Relaxed structures: TaVN2

The amount of Nb in TaVN2 was varied, by putting it in place of one Ta atom (site 1 of 3) in cells of 36 and 24 atoms. In each cell the atoms and the lattice relaxed.

TaVN2 (P-6), relaxed in r2SCAN (VASP):
{"group": "P-6", "cell": {"a": 5.07, "c": 5.663}, "sites": [["N", "6l", 0.3782, 0.0031, 0.2533], ["Ta", "1c", "1/3", "2/3", 0], ["Ta", "1d", "1/3", "2/3", 0.5], ["Ta", "1e", "2/3", "1/3", 0], ["V", "1f", "2/3", "1/3", 0.5], ["V", "2g", 0, 0, 0.241]]}

TaVN2 (P-6), relaxed in PBE (CP2K):
{"group": "P-6", "cell": {"a": 5.074, "c": 5.66}, "sites": [["N", "6l", 0.3801, 0.0025, 0.2529], ["Ta", "1c", "1/3", "2/3", 0], ["Ta", "1d", "1/3", "2/3", 0.5], ["Ta", "1e", "2/3", "1/3", 0], ["V", "1f", "2/3", "1/3", 0.5], ["V", "2g", 0, 0, 0.2447]]}

Nb substituting for Ta (site 1 of 3) in TaVN2 (P-6), 11.1% Nb, relaxed in r2SCAN (VASP):
{"group": "R3", "cell": {"a": 8.777, "c": 16.995}, "sites": [["N", "9b", 0.0821, 0.2095, 0.4179], ["N", "9b", 0.0821, 0.2095, 0.2488], ["N", "9b", 0.0822, 0.2093, 0.0846], ["N", "9b", 0.0822, 0.2093, 0.9153], ["N", "9b", 0.0825, 0.2104, 0.5816], ["N", "9b", 0.0826, 0.2104, 0.7517], ["Nb", "3a", 0, 0, 0.6666], ["Ta", "3a", 0, 0, 0.1667], ["Ta", "3a", 0, 0, 0.3334], ["Ta", "3a", 0, 0, 0.5002], ["Ta", "3a", 0, 0, 0.8331], ["Ta", "3a", 0, 0, 0.9999], ["Ta", "9b", 0.0001, 0.3339, "1/3"], ["V", "9b", 0.0001, 0.6668, 0.7489], ["V", "9b", 0.0001, 0.6668, 0.5844], ["V", "9b", 0.0003, 0.3336, 0.8333]]}

Nb substituting for Ta (site 1 of 3) in TaVN2 (P-6), 11.1% Nb, relaxed in PBEsol (VASP):
{"group": "R3", "cell": {"a": 8.727, "c": 16.9}, "sites": [["N", "9b", 0.0815, 0.2097, 0.0849], ["N", "9b", 0.0816, 0.2097, 0.9152], ["N", "9b", 0.0817, 0.2096, 0.7515], ["N", "9b", 0.0817, 0.2096, 0.5818], ["N", "9b", 0.0819, 0.2105, 0.2482], ["N", "9b", 0.082, 0.2105, 0.4185], ["Nb", "3a", 0, 0, 0.3333], ["Ta", "3a", 0, 0, 0.0001], ["Ta", "3a", 0, 0, 0.1669], ["Ta", "3a", 0, 0, 0.4997], ["Ta", "3a", 0, 0, 0.6666], ["Ta", "3a", 0, 0, 0.8334], ["Ta", "9b", 0.0001, 0.3338, 0], ["V", "9b", 0, 0.6666, 0.9167], ["V", "9b", 0.0001, 0.6666, 0.0833], ["V", "9b", 0.0003, 0.3335, 0.5]]}

Nb substituting for Ta (site 1 of 3) in TaVN2 (P-6), 16.7% Nb, relaxed in r2SCAN (VASP):
{"group": "P-6", "cell": {"a": 5.069, "c": 11.324}, "sites": [["N", "6l", 0.0451, 0.3385, 0.1276], ["N", "6l", 0.0451, 0.3364, 0.3731], ["Nb", "1a", 0, 0, 0], ["Ta", "1b", 0, 0, 0.5], ["Ta", "1c", "1/3", "2/3", 0], ["Ta", "1d", "1/3", "2/3", 0.5], ["Ta", "2g", 0, 0, 0.2496], ["V", "2h", "1/3", "2/3", 0.2503], ["V", "2i", "2/3", "1/3", 0.1244], ["V", "2i", "2/3", "1/3", 0.377]]}

Nb substituting for Ta (site 1 of 3) in TaVN2 (P-6), 16.7% Nb, relaxed in PBEsol (VASP):
{"group": "P-6", "cell": {"a": 5.04, "c": 11.261}, "sites": [["N", "6l", 0.0464, 0.3392, 0.1277], ["N", "6l", 0.0465, 0.3375, 0.3727], ["Nb", "1a", 0, 0, 0], ["Ta", "1b", 0, 0, 0.5], ["Ta", "1c", "1/3", "2/3", 0], ["Ta", "1d", "1/3", "2/3", 0.5], ["Ta", "2g", 0, 0, 0.2495], ["V", "2h", "1/3", "2/3", 0.2503], ["V", "2i", "2/3", "1/3", 0.1258], ["V", "2i", "2/3", "1/3", 0.3753]]}

Nb substituting for Ta (site 1 of 3) in TaVN2 (P-6), 16.7% Nb, relaxed in PBE (CP2K):
{"group": "P-6", "cell": {"a": 5.075, "c": 11.324}, "sites": [["N", "6l", 0.0467, 0.3389, 0.1277], ["N", "6l", 0.0468, 0.3356, 0.3735], ["Nb", "1a", 0, 0, 0], ["Ta", "1b", 0, 0, 0.5], ["Ta", "1c", "1/3", "2/3", 0], ["Ta", "1d", "1/3", "2/3", 0.5], ["Ta", "2g", 0, 0, 0.2496], ["V", "2h", "1/3", "2/3", 0.2506], ["V", "2i", "2/3", "1/3", 0.1252], ["V", "2i", "2/3", "1/3", 0.3767]]}
